Relaxed structures: YScAlN3

A uniaxial stress strained YScAlN3 along [1-100]. Positive strain is tensile. The atoms and the rest of the lattice relaxed, so that the only stress is the imposed one.

YScAlN3 (P3m1), relaxed in r2SCAN (VASP):
{"group": "P3m1", "cell": {"a": 3.194, "c": 7.759}, "sites": [["Al", "1a", 0, 0, 0.3271], ["N", "1a", 0, 0, 0.8469], ["N", "1b", "1/3", "2/3", 0.4696], ["N", "1c", "2/3", "1/3", 0.182], ["Sc", "1b", "1/3", "2/3", 0.016], ["Y", "1c", "2/3", "1/3", 0.6583]]}

YScAlN3 (P3m1), relaxed in N12 (VASP):
{"group": "P3m1", "cell": {"a": 3.163, "c": 7.656}, "sites": [["Al", "1a", 0, 0, 0.327], ["N", "1a", 0, 0, 0.8477], ["N", "1b", "1/3", "2/3", 0.4693], ["N", "1c", "2/3", "1/3", 0.1809], ["Sc", "1b", "1/3", "2/3", 0.0165], ["Y", "1c", "2/3", "1/3", 0.6586]]}

YScAlN3 (P3m1), -1.6% uniaxial strain along [1-100], relaxed in r2SCAN (VASP):
{"group": "Cm", "cell": {"a": 5.444, "b": 3.215, "c": 7.776, "beta": 90.44}, "sites": [["Al", "2a", 0.1655, 0.5, 0.3271], ["N", "2a", 0.1684, 0.5, 0.8469], ["N", "2a", 0.3379, 0, 0.1821], ["N", "2a", 0.4945, 0.5, 0.4694], ["Sc", "2a", 0.0027, 0, 0.0161], ["Y", "2a", 0.3309, 0, 0.6583]]}

YScAlN3 (P3m1), -1.6% uniaxial strain along [1-100], relaxed in PBEsol (Quantum ESPRESSO):
{"group": "Cm", "cell": {"a": 5.419, "b": 3.199, "c": 7.72, "beta": 90.36}, "sites": [["Al", "2a", 0.1655, 0.5, 0.3271], ["N", "2a", 0.1684, 0.5, 0.8475], ["N", "2a", 0.3373, 0, 0.1804], ["N", "2a", 0.4952, 0.5, 0.4701], ["Sc", "2a", 0.0024, 0, 0.016], ["Y", "2a", 0.3312, 0, 0.6589]]}

YScAlN3 (P3m1), -1.6% uniaxial strain along [1-100], relaxed in N12 (VASP):
{"group": "Cm", "cell": {"a": 5.391, "b": 3.183, "c": 7.676, "beta": 90.39}, "sites": [["Al", "2a", 0.1655, 0.5, 0.327], ["N", "2a", 0.1685, 0.5, 0.8477], ["N", "2a", 0.3376, 0, 0.1811], ["N", "2a", 0.4949, 0.5, 0.4691], ["Sc", "2a", 0.0026, 0, 0.0165], ["Y", "2a", 0.3309, 0, 0.6586]]}

YScAlN3 (P3m1), -0.8% uniaxial strain along [1-100], relaxed in r2SCAN (VASP):
{"group": "Cm", "cell": {"a": 5.488, "b": 3.204, "c": 7.767, "beta": 90.24}, "sites": [["Al", "2a", 0.166, 0.5, 0.3271], ["N", "2a", 0.1676, 0.5, 0.8469], ["N", "2a", 0.3357, 0, 0.1821], ["N", "2a", 0.4972, 0.5, 0.4695], ["Sc", "2a", 0.0014, 0, 0.016], ["Y", "2a", 0.3321, 0, 0.6583]]}

YScAlN3 (P3m1), -0.8% uniaxial strain along [1-100], relaxed in PBEsol (Quantum ESPRESSO):
{"group": "Cm", "cell": {"a": 5.463, "b": 3.189, "c": 7.71, "beta": 90.2}, "sites": [["Al", "2a", 0.1661, 0.5, 0.3271], ["N", "2a", 0.1676, 0.5, 0.8475], ["N", "2a", 0.3354, 0, 0.1803], ["N", "2a", 0.4975, 0.5, 0.4701], ["Sc", "2a", 0.0012, 0, 0.016], ["Y", "2a", 0.3322, 0, 0.6589]]}

YScAlN3 (P3m1), -0.8% uniaxial strain along [1-100], relaxed in N12 (VASP):
{"group": "Cm", "cell": {"a": 5.434, "b": 3.173, "c": 7.666, "beta": 90.22}, "sites": [["Al", "2a", 0.1661, 0.5, 0.327], ["N", "2a", 0.1676, 0.5, 0.8477], ["N", "2a", 0.3356, 0, 0.181], ["N", "2a", 0.4973, 0.5, 0.4692], ["Sc", "2a", 0.0014, 0, 0.0165], ["Y", "2a", 0.332, 0, 0.6586]]}

YScAlN3 (P3m1), +0.8% uniaxial strain along [1-100], relaxed in r2SCAN (VASP):
{"group": "Cm", "cell": {"a": 5.576, "b": 3.183, "c": 7.752, "beta": 90.28}, "sites": [["Al", "2a", 0.3326, 0, 0.3272], ["N", "2a", 0.1693, 0.5, 0.1819], ["N", "2a", 0.3343, 0, 0.8468], ["N", "2a", 0.497, 0.5, 0.4697], ["Sc", "2a", 0.0014, 0, 0.016], ["Y", "2a", 0.1654, 0.5, 0.6584]]}

YScAlN3 (P3m1), +0.8% uniaxial strain along [1-100], relaxed in PBEsol (Quantum ESPRESSO):
{"group": "Cm", "cell": {"a": 5.551, "b": 3.17, "c": 7.692, "beta": 90.24}, "sites": [["Al", "2a", 0.3326, 0, 0.3271], ["N", "2a", 0.1689, 0.5, 0.1801], ["N", "2a", 0.3343, 0, 0.8473], ["N", "2a", 0.4973, 0.5, 0.4704], ["Sc", "2a", 0.0013, 0, 0.0161], ["Y", "2a", 0.1655, 0.5, 0.659]]}

YScAlN3 (P3m1), +0.8% uniaxial strain along [1-100], relaxed in N12 (VASP):
{"group": "Cm", "cell": {"a": 5.522, "b": 3.153, "c": 7.648, "beta": 90.25}, "sites": [["Al", "2a", 0.3328, 0, 0.3271], ["N", "2a", 0.169, 0.5, 0.1808], ["N", "2a", 0.3343, 0, 0.8476], ["N", "2a", 0.4973, 0.5, 0.4694], ["Sc", "2a", 0.0013, 0, 0.0165], ["Y", "2a", 0.1654, 0.5, 0.6587]]}

YScAlN3 (P3m1), +1.6% uniaxial strain along [1-100], relaxed in r2SCAN (VASP):
{"group": "Cm", "cell": {"a": 5.621, "b": 3.173, "c": 7.746, "beta": 90.59}, "sites": [["Al", "2a", 0.3316, 0, 0.3272], ["N", "2a", 0.1721, 0.5, 0.1817], ["N", "2a", 0.3354, 0, 0.8467], ["N", "2a", 0.4939, 0.5, 0.4699], ["Sc", "2a", 0.0029, 0, 0.0161], ["Y", "2a", 0.1641, 0.5, 0.6585]]}

YScAlN3 (P3m1), +1.6% uniaxial strain along [1-100], relaxed in PBEsol (Quantum ESPRESSO):
{"group": "Cm", "cell": {"a": 5.595, "b": 3.161, "c": 7.685, "beta": 90.51}, "sites": [["Al", "2a", 0.3318, 0, 0.3272], ["N", "2a", 0.1714, 0.5, 0.1799], ["N", "2a", 0.3353, 0, 0.8472], ["N", "2a", 0.4946, 0.5, 0.4705], ["Sc", "2a", 0.0025, 0, 0.0161], ["Y", "2a", 0.1644, 0.5, 0.6591]]}

YScAlN3 (P3m1), +1.6% uniaxial strain along [1-100], relaxed in N12 (VASP):
{"group": "Cm", "cell": {"a": 5.566, "b": 3.144, "c": 7.641, "beta": 90.52}, "sites": [["Al", "2a", 0.332, 0, 0.3271], ["N", "2a", 0.1714, 0.5, 0.1806], ["N", "2a", 0.3354, 0, 0.8474], ["N", "2a", 0.4945, 0.5, 0.4695], ["Sc", "2a", 0.0024, 0, 0.0166], ["Y", "2a", 0.1643, 0.5, 0.6587]]}

YScAlN3 (P3m1), +1.6% uniaxial strain along [1-100], other dimensions held, relaxed in r2SCAN (VASP):
{"group": "Cm", "cell": {"a": 5.621, "b": 3.194, "c": 7.759, "beta": 90.0}, "sites": [["Al", "2a", 0.3323, 0, 0.6727], ["N", "2a", 0.1697, 0.5, 0.8183], ["N", "2a", 0.3345, 0, 0.1534], ["N", "2a", 0.4966, 0.5, 0.5299], ["Sc", "2a", 0.0016, 0, 0.984], ["Y", "2a", 0.1653, 0.5, 0.3415]]}

YScAlN3 (P3m1), +1.6% uniaxial strain along [1-100], other dimensions held, relaxed in PBEsol (Quantum ESPRESSO):
{"group": "Cm", "cell": {"a": 5.595, "b": 3.18, "c": 7.701, "beta": 90.0}, "sites": [["Al", "2a", 0.3324, 0, 0.6728], ["N", "2a", 0.1693, 0.5, 0.8201], ["N", "2a", 0.3346, 0, 0.1529], ["N", "2a", 0.4969, 0.5, 0.5293], ["Sc", "2a", 0.0015, 0, 0.984], ["Y", "2a", 0.1654, 0.5, 0.3409]]}

YScAlN3 (P3m1), +1.6% uniaxial strain along [1-100], other dimensions held, relaxed in N12 (VASP):
{"group": "Cm", "cell": {"a": 5.566, "b": 3.163, "c": 7.656, "beta": 90.0}, "sites": [["Al", "2a", 0.3325, 0, 0.6728], ["N", "2a", 0.1694, 0.5, 0.8195], ["N", "2a", 0.3346, 0, 0.1527], ["N", "2a", 0.4968, 0.5, 0.5303], ["Sc", "2a", 0.0014, 0, 0.9835], ["Y", "2a", 0.1653, 0.5, 0.3412]]}
